Crystal record: Fe2PdPtNi4 (Pm)

This crystal was modelled from FePdNi2 (Pmm2; itself made from Ni3Fe by substitution) by making a 2 + 2 superlattice of Pd and Pt (010) planes.

Method
Structure relaxed by PBEsol in the program VASP. Relaxed separately: the machine-learned potential MACE-MPA-0.

Computing times, on virtual CPUs of a shared AMD EPYC server
Method | k-points | One run
PBEsol (VASP) | 8×4×4 | 5.4 min on 16 CPUs
MACE-MPA-0 | n/a | under 1 s on 1 CPU
One run is the wall time to compute the 16-atom cell from scratch, at fixed geometry with those k-points, plus any analysis of its bands, orbitals and charges, which differs between methods.

The density of states is a broadened average over interpolated bands, and can be 20% or more from the value at the Fermi level itself. The spins were started parallel, and another order may lie lower.

Structure
The crystal is monoclinic (Pm). Its primitive cell in extended XYZ format, in Å:
16
Lattice="3.6044 0 0 0 7.2235 -0.0008 0 -0.0008 7.2865" pbc="T T T"
Fe 0 7.141 7.282
Fe 0 7.149 3.647
Fe 0 3.688 7.286
Fe 0 3.694 3.642
Ni 0 1.87 1.825
Ni 0 1.892 5.461
Ni 1.802 3.67 1.823
Ni 1.802 3.678 5.462
Ni 0 5.343 1.818
Ni 0 5.341 5.467
Ni 1.802 5.339 0
Ni 1.802 5.351 3.642
Pt 1.802 7.15 1.814
Pt 1.802 1.887 3.649
Pd 1.802 7.152 5.471
Pd 1.802 1.883 7.28

Properties
Property | PBEsol | MACE-MPA-0
Formation energy (eV/atom) | −0.090 | −0.105
Spin moment per atom (μB) | 1.15 | n/a
Volume per atom (Å³) | 11.86 | 12.49
Bulk modulus (GPa) | n/a | 198
Density of states within 0.4 eV of E_F (states/eV per atom) | 0.95 | n/a

It has no band gap in PBEsol, and the states at the Fermi level are mainly Ni d and Fe d.

Stability
At 0 K, MACE-MPA-0 finds no imaginary vibration in a supercell of 32 atoms.